Triclinic Ga4TeS3H4 from first principles

This crystal was built from GaSH (P1) by replacing 25% of the S by Te in an ordered pattern.

Method
The geometry is from r2SCAN+D3(BJ) (our DFT code, 500 eV cutoff). Values from the hybrid HSE06+D3(BJ) (our DFT code) follow a separate relaxation.

Computing times, on virtual CPUs of a shared AMD EPYC server
Method | k-points | One run
r2SCAN+D3(BJ) (our DFT code) | 7×4×3 | 1.9 min on 1 CPU
r2SCAN+D3(BJ) (GPAW) | 7×4×3 | not given
rMS-RPBEl (VASP) | 7×4×3 | not given
GLLB-SC (GPAW) | 7×4×3 | not given
HISS (our DFT code) | 4×2×2 | 65 s on 1 CPU
HSE06+D3(BJ) (our DFT code) | 4×3×2 | 92 s on 1 CPU
One run is the wall time to compute the 12-atom cell from scratch, at fixed geometry with those k-points, plus any analysis of its bands, orbitals and charges, which differs between methods. Semilocal runs correct the energies, forces and stresses of HSE06+D3(BJ) (our DFT code) for a coarse k-mesh, and a single run's time leaves them out.

An atom moved by 0.9 Å as the cell relaxed, so its bonds may not be those that it was built with. Spin-orbit coupling is left out of the properties listed below, though the crystal holds Te. The formation energy's elemental references include the S8 molecule. HSE06+D3(BJ) (our DFT code): In tests on layered crystals, this functional made a layer's own lattice about 1% too small, and put the layers about 3% too close. The HSE06+D3(BJ) k-mesh is coarse, which can put its gap about 0.05 eV off.

Structure
The crystal is triclinic (P1). Its primitive cell in POSCAR format:
Ga4TeS3H4
1.0
1.8566 3.2164 0.0058
5.5276 -3.1929 -0.0789
-3.4506 0.0287 -10.1903
H Te S Ga
4 1 3 4
Direct
0.7457 0.726 0.6127
0.2328 0.4189 0.6357
0.8771 0.7873 0.5886
0.3805 0.3666 0.6006
0.4367 0.1013 0.8617
0.957 0.6216 0.9048
0.1586 0.8193 0.3403
0.6574 0.3174 0.3385
0.0016 0.9915 0.0019
0.502 0.506 0.0024
0.6124 0.6081 0.2406
0.1115 0.1069 0.2394

Properties
Band gap (eV): r2SCAN+D3(BJ) gives 1.85, HSE06+D3(BJ) gives 2.22
Formation energy (eV/atom): r2SCAN+D3(BJ) gives −0.452, HSE06+D3(BJ) gives −0.443
Volume per atom (Å³): r2SCAN+D3(BJ) gives 20.20, HSE06+D3(BJ) gives 19.40
Bulk modulus (GPa): HSE06+D3(BJ) gives 18

In r2SCAN+D3(BJ) the gap is direct in this ordered cell; the valence edge is mainly Te p. rVV10 in our DFT code disagrees on the band gap, giving 1.21 eV. Local-orbital vdW-DF-cx in the program SIESTA has no result, as its relaxation didn't settle in 14 steps.

Stability
At 0 K, r2SCAN+D3(BJ) finds no imaginary vibration at the zone centre, though r2SCAN+D3(BJ) in the program GPAW finds it unstable, with imaginary vibration at the zone centre (down to 252i cm⁻¹).